Relaxed structures: Hf5Te4

Films of Hf5Te4 with (001) faces were cut to different thicknesses. Each has the bulk's composition, and bare surfaces. The in-plane lattice was held at the bulk's, and all atoms relaxed.

Hf5Te4 (I4/m), relaxed in PBE (VASP):
{"group": "I4/m", "cell": {"a": 10.757, "c": 3.781}, "sites": [["Hf", "2a", 0, 0, 0], ["Hf", "8h", 0.1315, 0.1893, 0.5], ["Te", "8h", 0.0517, 0.7143, 0]]}

The (001) surface of Hf5Te4 (I4/m), 3.8 Å film, relaxed in PBE (VASP):
18
Lattice="10.757 0 0 0 10.757 0 0 0 14.8909" pbc="T T F"
Te 6.624 2.296 5.846
Te 2.296 4.133 5.846
Te 8.461 6.624 5.846
Te 4.133 8.461 5.846
Hf 5.379 5.379 5.874
Hf 8.65 0.901 7.414
Hf 0.901 2.108 7.414
Hf 9.856 8.65 7.414
Hf 2.108 9.856 7.414
Hf 4.477 3.271 7.477
Hf 7.486 4.477 7.477
Hf 3.271 6.28 7.477
Hf 6.28 7.486 7.477
Hf 0 0 9.016
Te 3.082 1.246 9.045
Te 9.511 3.082 9.045
Te 1.246 7.675 9.045
Te 7.675 9.511 9.045

The (001) surface of Hf5Te4 (I4/m), 5.7 Å film, relaxed in PBE (VASP):
27
Lattice="10.757 0 0 0 10.757 0 0 0 16.7818" pbc="T T F"
Te 6.229 2.653 6.239
Te 2.653 4.528 6.239
Te 8.104 6.229 6.239
Te 4.528 8.104 6.239
Hf 5.379 5.379 6.828
Hf 8.788 1.525 6.93
Hf 1.525 1.969 6.93
Hf 9.233 8.788 6.93
Hf 1.969 9.233 6.93
Hf 0 0 8.391
Te 3.561 0.37 8.391
Hf 4.109 3.143 8.391
Te 10.387 3.561 8.391
Hf 7.614 4.109 8.391
Hf 3.143 6.648 8.391
Te 0.37 7.196 8.391
Hf 6.648 7.614 8.391
Te 7.196 10.387 8.391
Hf 8.788 1.525 9.852
Hf 1.525 1.969 9.852
Hf 9.233 8.788 9.852
Hf 1.969 9.233 9.852
Hf 5.379 5.379 9.954
Te 6.229 2.653 10.542
Te 2.653 4.528 10.542
Te 8.104 6.229 10.542
Te 4.528 8.104 10.542

The (001) surface of Hf5Te4 (I4/m), 7.6 Å film, relaxed in PBE (VASP):
36
Lattice="10.757 0 0 0 10.757 0 0 0 18.6726" pbc="T T F"
Te 6.222 2.55 6.152
Te 2.55 4.535 6.152
Te 8.207 6.222 6.152
Te 4.535 8.207 6.152
Hf 8.916 1.233 6.578
Hf 1.233 1.841 6.578
Hf 5.379 5.379 6.601
Hf 9.524 8.916 6.578
Hf 1.841 9.524 6.578
Hf 3.95 3.276 8.336
Hf 7.481 3.95 8.336
Hf 3.276 6.807 8.336
Hf 6.807 7.481 8.336
Te 3.058 0.554 8.461
Te 10.203 3.058 8.461
Te 0.554 7.699 8.461
Te 7.699 10.203 8.461
Hf 0 0 8.711
Hf 5.379 5.379 9.962
Te 5.932 2.32 10.212
Te 2.32 4.825 10.212
Te 8.437 5.932 10.212
Te 4.825 8.437 10.212
Hf 8.655 1.429 10.336
Hf 1.429 2.102 10.336
Hf 9.328 8.655 10.336
Hf 2.102 9.328 10.336
Hf 0 0 12.071
Hf 4.145 3.538 12.095
Hf 7.219 4.145 12.095
Hf 3.538 6.612 12.095
Hf 6.612 7.219 12.095
Te 2.829 0.843 12.521
Te 9.914 2.829 12.521
Te 0.843 7.928 12.521
Te 7.928 9.914 12.521
